Tetragonal Ca2La4In2SO from first principles

Ca2La4In2SO was modelled from CaLa2InO (P4/mmm) by replacing 50% of the O by S in an ordered pattern.

How was it computed?
Structure relaxed by r2SCAN in our DFT code. Relaxed separately: the hybrid HSE06 (our DFT code) and PBEsol (our DFT code).

Computing times, on virtual CPUs of a shared AMD EPYC server
Method | k-points | One run
r2SCAN (our DFT code) | 6×6×6 | 83 s on 1 CPU
r2SCAN (VASP) | 6×6×6 | not given
PBEsol (our DFT code) | 6×6×6 | 60 s on 1 CPU
r2SCAN+D3(BJ)-ATM (our DFT code) | 6×6×6 | 74 s on 2 CPUs
HSE06 (our DFT code) | 6×6×6 | 62 s on 8 CPUs
HISS (our DFT code) | 6×6×6 | 71 s on 8 CPUs
One run is the wall time to compute the 10-atom cell from scratch, at fixed geometry with those k-points, plus any analysis of its bands, orbitals and charges, which differs between methods.

The formation energy's elemental references include the S8 molecule. HSE06 tends to make a metal's bands too wide and its moments too large, so a GGA is often nearer to measurement. The density of states is a broadened average over interpolated bands, and can be 20% or more from the value at the Fermi level itself.

Where are the atoms?
data_Ca2La4In2SO
_symmetry_space_group_name_H-M 'I4/mmm'
_symmetry_Int_Tables_number 139
_cell_length_a 7.507
_cell_length_b 7.507
_cell_length_c 10.133
_cell_angle_alpha 90
_cell_angle_beta 90
_cell_angle_gamma 90
loop_
_atom_site_label
_atom_site_fract_x
_atom_site_fract_y
_atom_site_fract_z
S1 0 0 0.5
O1 0 0 0
Ca1 0 0 0.2373
In1 0 0.5 0.25
La1 0.2397 0.2397 0

What is known of its stability?
At 0 K, r2SCAN finds a vibration that is very soft or unstable.

What does the calculation predict?
Property | Method and value
Formation energy (eV/atom) | r2SCAN gives −1.348, HSE06 gives −1.278, PBEsol gives −1.213
Volume per atom (Å³) | r2SCAN gives 28.55, HSE06 gives 28.52, PBEsol gives 27.42
Density of states within 0.4 eV of E_F (states/eV per atom) | r2SCAN gives 0.57, HSE06 gives 0.44, PBEsol gives 0.63

It has no band gap in r2SCAN, and the states at the Fermi level are mainly La d. It has none in HSE06 or HISS either. WC in the program GPAW has no result, as it didn't converge within the allowed steps.